Crystal record: TiAgAl6 (P4/mmm)

TiAgAl6 was built from TiCuAl6 (P4/mmm; itself made from CuAl3 by substitution) by replacing Cu by Ag.

The geometry is from r2SCAN (our DFT code, 500 eV cutoff) under symmetry constraints. Values from the hybrid HSE06 (our DFT code), PBEsol (our DFT code) and the machine-learned potential PET-OMAD-S follow a separate relaxation.

Computing times, on virtual CPUs of a shared AMD EPYC server
Method | k-points | One run
r2SCAN (our DFT code) | 10×10×5 | 36 s on 1 CPU
r2SCAN (VASP) | 10×10×5 | not given
PBEsol (our DFT code) | 10×10×5 | 23 s on 1 CPU
rSCAN (VASP) | 10×10×5 | not given
rMS-RPBEl (VASP) | 10×10×5 | not given
HSE06 (our DFT code) | 8×8×4 | 40 s on 4 CPUs
HISS (our DFT code) | 8×8×4 | 41 s on 4 CPUs
PET-OMAD-S | n/a | 1.1 s on 1 CPU
PBEsol+DMFT (w2dynamics) | 10×10×6 | not given
One run is the wall time to compute the 8-atom cell from scratch, at fixed geometry with those k-points, plus any analysis of its bands, orbitals and charges, which differs between methods. DMFT's k-points and times are for primitive cells, which can have fewer atoms, and one run covers its bands and all the iterations of its loop.

A machine-learned potential finds that this structure, once disturbed, distorts and gains at least 15 meV per atom. HSE06 tends to make a metal's bands too wide and its moments too large, so a GGA is often nearer to measurement. The density of states is a broadened average over interpolated bands, and can be 20% or more from the value at the Fermi level itself.

Method | Formation energy (eV/atom) | Volume per atom (Å³) | Density of states at E_F (states/eV per atom) | Highest phonon at Γ (cm⁻¹)
r2SCAN | −0.132 | 16.01 | 0.55 | n/a
HSE06 | −0.129 | 16.18 | 0.48 | 314
PBEsol | −0.143 | 15.93 | 0.60 | 318
PET-OMAD-S | −0.166 | 15.90 | n/a | 341

It has no band gap in r2SCAN. It has none in HSE06 or HISS either. Dynamical mean-field theory (PBEsol+DMFT in w2dynamics; U = 3.7 eV and J = 0.57 eV on Ti d) describes the paramagnet at 600 K. Such results depend on U and J. The paramagnet is a Fermi liquid. It has a mass enhancement of 1.1 and no large unscreened d moment.

At 0 K, PBEsol finds it unstable against strain, though the hybrid HISS in our DFT code finds no imaginary vibration at the zone centre.

The crystal is tetragonal, P4/mmm (No. 123), with a = 3.966 Å, c = 8.140 Å. Its sites are Al 1c (1/2, 1/2, 0), 4i (0, 1/2, 0.246), 1d (1/2, 1/2, 1/2); Ti 1a (0, 0, 0); Ag 1b (0, 0, 1/2).